Relaxed structures: SnSi3C2Ge2

In SnSi3C2Ge2, every Si atom was replaced by Ti, V, Nb or Pb. Each began in the structure of SnSi3C2Ge2, and the atoms and the lattice relaxed within its symmetry.

SnSi3C2Ge2 (Pmm2), relaxed in PBEsol (our DFT code):
{"group": "Pmm2", "cell": {"a": 3.132, "b": 3.798, "c": 10.983}, "sites": [["C", "1b", 0, 0.5, 0.392], ["C", "1b", 0, 0.5, 0.8484], ["Ge", "1c", 0.5, 0, 0.1686], ["Ge", "1c", 0.5, 0, 0.6261], ["Si", "1a", 0, 0, 0.4564], ["Si", "1d", 0.5, 0.5, 0.2979], ["Si", "1d", 0.5, 0.5, 0.7542], ["Sn", "1a", 0, 0, 0.9564]]}

SnSi3C2Ge2 (Pmm2), relaxed in SOGGA (VASP):
{"group": "Pmm2", "cell": {"a": 3.116, "b": 3.796, "c": 10.909}, "sites": [["C", "1b", 0, 0.5, 0.3925], ["C", "1b", 0, 0.5, 0.85], ["Ge", "1c", 0.5, 0, 0.1683], ["Ge", "1c", 0.5, 0, 0.6263], ["Si", "1a", 0, 0, 0.4549], ["Si", "1d", 0.5, 0.5, 0.2975], ["Si", "1d", 0.5, 0.5, 0.7544], ["Sn", "1a", 0, 0, 0.9561]]}

SnSi3C2Ge2 (Pmm2), relaxed in r2SCAN (our DFT code):
{"group": "Pmm2", "cell": {"a": 3.155, "b": 3.79, "c": 11.03}, "sites": [["C", "1b", 0, 0.5, 0.3907], ["C", "1b", 0, 0.5, 0.8469], ["Ge", "1c", 0.5, 0, 0.1684], ["Ge", "1c", 0.5, 0, 0.6259], ["Si", "1a", 0, 0, 0.4594], ["Si", "1d", 0.5, 0.5, 0.2977], ["Si", "1d", 0.5, 0.5, 0.7539], ["Sn", "1a", 0, 0, 0.957]]}

SnSi3C2Ge2 (Pmm2), relaxed in HSE06 (our DFT code):
{"group": "Pmm2", "cell": {"a": 3.172, "b": 3.804, "c": 10.797}, "sites": [["C", "1b", 0, 0.5, 0.3874], ["C", "1b", 0, 0.5, 0.8541], ["Ge", "1c", 0.5, 0, 0.1627], ["Ge", "1c", 0.5, 0, 0.6281], ["Si", "1a", 0, 0, 0.4553], ["Si", "1d", 0.5, 0.5, 0.2925], ["Si", "1d", 0.5, 0.5, 0.7588], ["Sn", "1a", 0, 0, 0.9611]]}

SnTi3C2Ge2 (Pmm2), unstable to distortion according to a learned potential, relaxed in SOGGA (VASP):
{"group": "Pmm2", "cell": {"a": 3.278, "b": 3.304, "c": 13.053}, "sites": [["C", "1c", 0.5, 0, 0.1348], ["C", "1c", 0.5, 0, 0.6238], ["Ge", "1b", 0, 0.5, 0.3797], ["Ge", "1b", 0, 0.5, 0.8644], ["Sn", "1a", 0, 0, 0.0304], ["Ti", "1a", 0, 0, 0.5425], ["Ti", "1d", 0.5, 0.5, 0.2195], ["Ti", "1d", 0.5, 0.5, 0.7049]]}

SnTi3C2Ge2 (Pmm2), unstable to distortion according to a learned potential, relaxed in r2SCAN (our DFT code) (doubtful: it relaxed to a cell whose proportions differ from the given one's by over 8%):
{"group": "Pmm2", "cell": {"a": 3.432, "b": 3.577, "c": 12.067}, "sites": [["C", "1c", 0.5, 0, 0.1397], ["C", "1c", 0.5, 0, 0.6233], ["Ge", "1b", 0, 0.5, 0.3824], ["Ge", "1b", 0, 0.5, 0.8664], ["Sn", "1a", 0, 0, 0.0306], ["Ti", "1a", 0, 0, 0.5391], ["Ti", "1d", 0.5, 0.5, 0.2232], ["Ti", "1d", 0.5, 0.5, 0.6952]]}

SnTi3C2Ge2 (Pmm2), unstable to distortion according to a learned potential, relaxed in HSE06 (our DFT code):
{"group": "Pmm2", "cell": {"a": 3.329, "b": 3.372, "c": 12.958}, "sites": [["C", "1c", 0.5, 0, 0.1335], ["C", "1c", 0.5, 0, 0.6245], ["Ge", "1b", 0, 0.5, 0.3789], ["Ge", "1b", 0, 0.5, 0.8671], ["Sn", "1a", 0, 0, 0.0315], ["Ti", "1a", 0, 0, 0.5456], ["Ti", "1d", 0.5, 0.5, 0.2178], ["Ti", "1d", 0.5, 0.5, 0.7012]]}

SnV3C2Ge2 (Pmm2), spin-polarized, unstable to distortion according to a learned potential, relaxed in SOGGA (VASP):
{"group": "Pmm2", "cell": {"a": 3.355, "b": 3.382, "c": 11.694}, "sites": [["C", "1b", 0, 0.5, 0.3812], ["C", "1b", 0, 0.5, 0.8538], ["Ge", "1c", 0.5, 0, 0.151], ["Ge", "1c", 0.5, 0, 0.6141], ["Sn", "1a", 0, 0, 0.9675], ["V", "1a", 0, 0, 0.4482], ["V", "1d", 0.5, 0.5, 0.3101], ["V", "1d", 0.5, 0.5, 0.7741]]}

SnV3C2Ge2 (Pmm2), spin-polarized, unstable to distortion according to a learned potential, relaxed in r2SCAN (our DFT code) (doubtful):
{"group": "Pmm2", "cell": {"a": 3.4, "b": 3.463, "c": 11.648}, "sites": [["C", "1c", 0.5, 0, 0.143], ["C", "1c", 0.5, 0, 0.625], ["Ge", "1b", 0, 0.5, 0.3893], ["Ge", "1b", 0, 0.5, 0.8504], ["Sn", "1a", 0, 0, 0.0283], ["V", "1a", 0, 0, 0.5502], ["V", "1d", 0.5, 0.5, 0.2248], ["V", "1d", 0.5, 0.5, 0.6891]]}

SnNb3C2Ge2 (Pmm2), unstable to distortion according to a learned potential, relaxed in SOGGA (VASP):
{"group": "Pmm2", "cell": {"a": 3.129, "b": 3.263, "c": 13.927}, "sites": [["C", "1c", 0.5, 0, 0.1319], ["C", "1c", 0.5, 0, 0.6278], ["Ge", "1b", 0, 0.5, 0.3784], ["Ge", "1b", 0, 0.5, 0.8677], ["Nb", "1a", 0, 0, 0.5379], ["Nb", "1d", 0.5, 0.5, 0.2174], ["Nb", "1d", 0.5, 0.5, 0.7127], ["Sn", "1a", 0, 0, 0.0262]]}

SnNb3C2Ge2 (Pmm2), unstable to distortion according to a learned potential, relaxed in HSE06 (our DFT code):
{"group": "Pmm2", "cell": {"a": 3.249, "b": 3.413, "c": 13.425}, "sites": [["C", "1c", 0.5, 0, 0.1324], ["C", "1c", 0.5, 0, 0.6279], ["Ge", "1b", 0, 0.5, 0.3795], ["Ge", "1b", 0, 0.5, 0.8675], ["Nb", "1a", 0, 0, 0.5416], ["Nb", "1d", 0.5, 0.5, 0.2139], ["Nb", "1d", 0.5, 0.5, 0.7098], ["Sn", "1a", 0, 0, 0.0274]]}

SnPb3C2Ge2 (Pmm2), relaxed in PBEsol (our DFT code):
{"group": "Pmm2", "cell": {"a": 3.841, "b": 4.124, "c": 12.066}, "sites": [["C", "1c", 0.5, 0, 0.1171], ["C", "1c", 0.5, 0, 0.6297], ["Ge", "1b", 0, 0.5, 0.3781], ["Ge", "1b", 0, 0.5, 0.8876], ["Pb", "1a", 0, 0, 0.5197], ["Pb", "1d", 0.5, 0.5, 0.2195], ["Pb", "1d", 0.5, 0.5, 0.7288], ["Sn", "1a", 0, 0, 0.0195]]}

SnPb3C2Ge2 (Pmm2), relaxed in SOGGA (VASP):
{"group": "Pmm2", "cell": {"a": 3.816, "b": 4.113, "c": 11.998}, "sites": [["C", "1c", 0.5, 0, 0.1175], ["C", "1c", 0.5, 0, 0.6299], ["Ge", "1b", 0, 0.5, 0.3783], ["Ge", "1b", 0, 0.5, 0.8877], ["Pb", "1a", 0, 0, 0.5196], ["Pb", "1d", 0.5, 0.5, 0.219], ["Pb", "1d", 0.5, 0.5, 0.7283], ["Sn", "1a", 0, 0, 0.0196]]}

SnPb3C2Ge2 (Pmm2), relaxed in HSE06 (our DFT code):
{"group": "Pmm2", "cell": {"a": 3.836, "b": 4.149, "c": 12.026}, "sites": [["C", "1c", 0.5, 0, 0.1179], ["C", "1c", 0.5, 0, 0.6295], ["Ge", "1b", 0, 0.5, 0.3789], ["Ge", "1b", 0, 0.5, 0.8877], ["Pb", "1a", 0, 0, 0.519], ["Pb", "1d", 0.5, 0.5, 0.2196], ["Pb", "1d", 0.5, 0.5, 0.7283], ["Sn", "1a", 0, 0, 0.0192]]}
